Relaxed structures: Zn2Gd

In Zn2Gd, every Gd atom was replaced by Sr, Y or La. Each began in the structure of Zn2Gd, and the atoms and the lattice relaxed within its symmetry.

Zn2Sr (Fd-3m), relaxed in PBEsol (VASP):
{"group": "Fd-3m", "origin": 2, "cell": {"a": 8.039}, "sites": [["Sr", "8b", 0.125, 0.125, 0.625], ["Zn", "16c", 0, 0, 0]]}

Zn2Y (Fd-3m), relaxed in PBEsol (VASP):
{"group": "Fd-3m", "origin": 2, "cell": {"a": 7.603}, "sites": [["Y", "8b", 0.125, 0.125, 0.625], ["Zn", "16c", 0, 0, 0]]}

Zn2La (Fd-3m), relaxed in PBEsol (VASP):
{"group": "Fd-3m", "origin": 2, "cell": {"a": 7.846}, "sites": [["La", "8b", 0.125, 0.125, 0.625], ["Zn", "16c", 0, 0, 0]]}

Zn2La (Fd-3m), held on the lattice of Zn2Gd, relaxed in PBEsol (VASP):
{"group": "Fd-3m", "origin": 2, "cell": {"a": 7.626}, "sites": [["La", "8b", 0.125, 0.125, 0.625], ["Zn", "16c", 0, 0, 0]]}
